Relaxed structures: LaYAl2O6

One point defect at a time was put into LaYAl2O6: Y vacancy; Al-on-Y antisite. The perfect cell has 40 atoms. Its lattice was held, and the atoms relaxed.

A neutral Al-on-Y antisite in LaYAl2O6 (Imm2), 40-atom cell, relaxed in r2SCAN (VASP):
{"group": "Fmm2", "cell": {"a": 10.593, "b": 14.962, "c": 10.636}, "sites": [["Al", "4a", 0, 0, 0.4657], ["Al", "8c", 0, 0.1226, 0.2537], ["Al", "8c", 0, 0.1266, 0.7418], ["Al", "16e", 0.2499, 0.1222, 0.5024], ["La", "8c", 0, 0.2494, 0.0025], ["La", "8d", 0.249, 0, 0.7493], ["O", "4a", 0, 0, 0.2104], ["O", "4a", 0, 0, 0.6575], ["O", "8b", 0.25, 0.25, 0.4557], ["O", "8c", 0, 0.246, 0.2838], ["O", "8d", 0.2281, 0, 0.0334], ["O", "16e", 0.1141, 0.0931, 0.3939], ["O", "16e", 0.1199, 0.105, 0.874], ["O", "16e", 0.1288, 0.1438, 0.134], ["O", "16e", 0.133, 0.15, 0.6319], ["Y", "4a", 0, 0, 0.9962], ["Y", "8b", 0.25, 0.25, 0.2425]]}

A neutral Al-on-Y antisite in LaYAl2O6 (Imm2), 40-atom cell, relaxed in PBEsol (Quantum ESPRESSO):
{"group": "Fmm2", "cell": {"a": 10.578, "b": 14.943, "c": 10.631}, "sites": [["Al", "4a", 0, 0, 0.4669], ["Al", "8c", 0, 0.1229, 0.2539], ["Al", "8c", 0, 0.1262, 0.7419], ["Al", "16e", 0.2498, 0.1224, 0.0021], ["La", "8c", 0, 0.2494, 0.003], ["La", "8d", 0.2497, 0, 0.7497], ["O", "4a", 0, 0, 0.2088], ["O", "4a", 0, 0, 0.658], ["O", "8b", 0.25, 0.25, 0.4542], ["O", "8c", 0, 0.2465, 0.2849], ["O", "8d", 0.2275, 0, 0.0344], ["O", "16e", 0.1143, 0.0929, 0.3935], ["O", "16e", 0.1197, 0.104, 0.8742], ["O", "16e", 0.129, 0.1449, 0.1341], ["O", "16e", 0.1331, 0.1506, 0.6318], ["Y", "4a", 0, 0, 0.9952], ["Y", "8b", 0.25, 0.25, 0.242]]}
